Computed properties of Mg3Sn5 (Pmmm)

This crystal was derived from In3Sn5 (Pmmm) by replacing In by Mg.

Method
VASP relaxed the cell in r2SCAN, with PBE PAW potentials (Mg, Sn_d), a 450 eV cutoff, Gaussian smearing of 0.1 eV. A copy was also relaxed with PBEsol (VASP).

Computing times, on virtual CPUs of a shared Intel Xeon server
Method | k-points | One run
r2SCAN (VASP) | 8×8×4 | 3.2 min on 8 CPUs
PBEsol (VASP) | 8×8×4 | 5.7 min on 1 CPU
MS-PBEl (VASP) | 8×8×4 | 6.1 min on 4 CPUs
r2SCAN+rVV10 (VASP) | 8×8×4 | 6.6 min on 2 CPUs
One run is the wall time to compute the 8-atom cell from scratch, at fixed geometry with those k-points, plus any analysis of its bands, orbitals and charges, which differs between methods.

In a related crystal, the density of states at E_F still moved on a denser k-mesh. The density of states is a broadened average over interpolated bands, and can be 20% or more from the value at the Fermi level itself.

Structure
data_Mg3Sn5
_symmetry_space_group_name_H-M 'Pmmm'
_symmetry_Int_Tables_number 47
_cell_length_a 4.333
_cell_length_b 4.535
_cell_length_c 9.946
_cell_angle_alpha 90
_cell_angle_beta 90
_cell_angle_gamma 90
loop_
_atom_site_label
_atom_site_fract_x
_atom_site_fract_y
_atom_site_fract_z
Mg1 0 0 0
Mg2 0 0.5 0.2478
Sn1 0 0 0.5
Sn2 0.5 0.5 0
Sn3 0.5 0.5 0.5
Sn4 0.5 0 0.2369

Properties
Property | r2SCAN | PBEsol
Formation energy (eV/atom) | 0.011 | −0.122
Volume per atom (Å³) | 24.43 | 24.10
Density of states at E_F (states/eV per atom) | 0.43 | 0.46

It has no band gap in r2SCAN, and the states at the Fermi level are mainly Sn p. The machine-learned potential PET-OMAD-S has no result, as it relaxes the parent to another structure.